Crystal record: BaMgF2Br2 (Cm)

This crystal was derived from BaMgF2Cl2 (Cm; itself made from BaMgF4 by substitution) by replacing Cl by Br.

How was it computed?
VASP relaxed the cell in r2SCAN, with PBE PAW potentials (F, Mg, Br, Ba_sv_GW), a 520 eV cutoff, Gaussian smearing of 0.02 eV. That geometry also served for the hybrid PBE0@PBE (GPAW). A copy was also relaxed with PBE (VASP).

Computing times, on virtual CPUs of a shared server
Method | k-points | One run
r2SCAN (VASP) | 6×4×6 | not given
PBE (VASP) | 6×4×6 | not given
GLLB-SC (GPAW) | 6×4×6 | 4.8 min on 8 CPUs
PBE0@PBE (GPAW) | 4×2×4 | 10 min on 6 CPUs
One run is the wall time to compute the 12-atom cell from scratch, at fixed geometry with those k-points, plus any analysis of its bands, orbitals and charges, which differs between methods.

The formation energy's elemental references include the Br2 molecule.

Where are the atoms?
The crystal is monoclinic, Cm (No. 8), with a = 19.510 Å, b = 4.052 Å, c = 7.262 Å, β = 101.5°. Its sites are F 2a (0.4362, 0, 0.808), 2a (0.5729, 0, 0.225), 2a (0.8459, 0, 0.641), 2a (0.0217, 0, 0.986); Mg 2a (0.9241, 0, 0.850), 2a (0.0791, 0, 0.257); Br 2a (0.1893, 0, 0.097), 2a (0.9889, 0, 0.501), 2a (0.1747, 0, 0.582), 2a (0.8488, 0, 0.093); Ba 2a (0.5857, 0, 0.828), 2a (0.3329, 0, 0.433).

What does the calculation predict?
Method | Band gap (eV) | Formation energy (eV/atom) | Volume per atom (Å³) | Harmonic-mean electron mass (m_e)
r2SCAN | 4.63 | −3.099 | 23.44 | 0.910
PBE0@PBE | 6.12 | n/a | n/a | n/a
PBE | 4.16 | −2.798 | 24.24 | 0.482

In r2SCAN the gap is indirect; the valence edge is mainly Br p; the conduction edge is mainly Ba d. Local-orbital RPBE in the program SIESTA disagrees on the volume per atom, giving 26.14 Å³.

What is known of its stability?
At 0 K, the machine-learned potential PET-MAD-S 1.6 finds no imaginary vibration in a supercell of 24 atoms.